Relaxed structures: Pb3Cd2SeTe4

Films of Pb3Cd2SeTe4 with (11-20) faces were cut to different thicknesses. Each has the bulk's composition, and bare surfaces. Indices refer to the conventional cell of the ordered crystal (R-3m). The in-plane lattice was held at the bulk's, and all atoms relaxed.

The (11-20) surface of Pb3Cd2SeTe4 (R-3m), 4.4 Å film, relaxed in PBEsol (VASP):
20
Lattice="17.9526 -0.0001 0 -1.0762 7.5368 0 0 0 15.1977" pbc="T T F"
Te 14.223 1.278 6.305
Te 6.789 2.559 6.346
Te 10.088 4.977 6.346
Te 2.653 6.259 6.305
Pb 1.545 1.481 6.633
Pb 15.332 6.056 6.633
Pb 8.976 0 6.671
Se -0.538 3.768 6.768
Cd 12.178 3.117 7.495
Cd 4.699 4.42 7.495
Cd 5.237 0.652 7.703
Cd 11.64 6.885 7.703
Se 0 0 8.43
Pb 8.438 3.768 8.527
Pb 15.87 2.288 8.564
Pb 1.007 5.249 8.564
Te 10.626 1.209 8.851
Te 3.191 2.491 8.892
Te 13.685 5.046 8.892
Te 6.251 6.328 8.851

The (11-20) surface of Pb3Cd2SeTe4 (R-3m), 6.6 Å film, relaxed in PBEsol (VASP):
30
Lattice="17.9526 -0.0001 0 -1.0762 7.5368 0 0 0 17.3955" pbc="T T F"
Pb 8.976 0 6.402
Te 13.776 1.027 6.457
Te 6.541 2.294 6.527
Te 10.336 5.243 6.527
Te 3.1 6.51 6.457
Pb 1.173 1.617 6.557
Se -0.538 3.768 6.586
Pb 15.703 5.92 6.557
Cd 12.056 3.115 6.829
Cd 4.82 4.422 6.829
Se 0 0 8.698
Cd 5.309 0.622 8.698
Te 10.385 1.339 8.698
Pb 15.571 2.264 8.698
Te 3.029 2.651 8.698
Pb 8.438 3.768 8.698
Te 13.848 4.885 8.698
Pb 1.305 5.272 8.698
Te 6.491 6.198 8.698
Cd 11.567 6.915 8.698
Cd 12.056 3.115 10.566
Cd 4.82 4.422 10.566
Pb 1.173 1.617 10.838
Se -0.538 3.768 10.809
Pb 15.703 5.92 10.838
Te 13.776 1.027 10.939
Te 6.541 2.294 10.868
Te 10.336 5.243 10.868
Te 3.1 6.51 10.939
Pb 8.976 0 10.993

The (11-20) surface of Pb3Cd2SeTe4 (R-3m), 8.8 Å film, relaxed in PBEsol (VASP):
40
Lattice="17.9526 -0.0001 0 -1.0762 7.5368 0 0 0 19.5932" pbc="T T F"
Te 14.149 1.266 6.072
Te 6.747 2.517 6.053
Te 10.129 5.019 6.053
Te 2.727 6.27 6.072
Se -0.538 3.768 6.397
Pb 8.976 0 6.545
Pb 1.411 1.504 6.555
Pb 15.465 6.033 6.555
Cd 12.123 3.105 7.038
Cd 4.754 4.432 7.038
Cd 5.255 0.646 7.492
Cd 11.622 6.891 7.492
Pb 8.438 3.768 8.311
Pb 15.825 2.37 8.351
Pb 1.052 5.166 8.351
Se 0 0 8.481
Te 3.255 2.609 8.637
Te 13.621 4.928 8.637
Te 10.654 1.291 8.668
Te 6.222 6.245 8.668
Te 6.76 2.477 10.925
Te 10.116 5.06 10.925
Te 14.16 1.159 10.956
Te 2.717 6.377 10.956
Se -0.538 3.768 11.112
Pb 1.59 1.398 11.242
Pb 15.287 6.139 11.242
Pb 8.976 0 11.282
Cd 12.16 3.122 12.101
Cd 4.717 4.415 12.101
Cd 5.292 0.664 12.555
Cd 11.585 6.873 12.555
Pb 16.003 2.264 13.039
Pb 8.438 3.768 13.048
Pb 0.873 5.273 13.039
Se 0 0 13.196
Te 10.667 1.251 13.54
Te 3.265 2.502 13.521
Te 13.611 5.035 13.521
Te 6.209 6.286 13.54
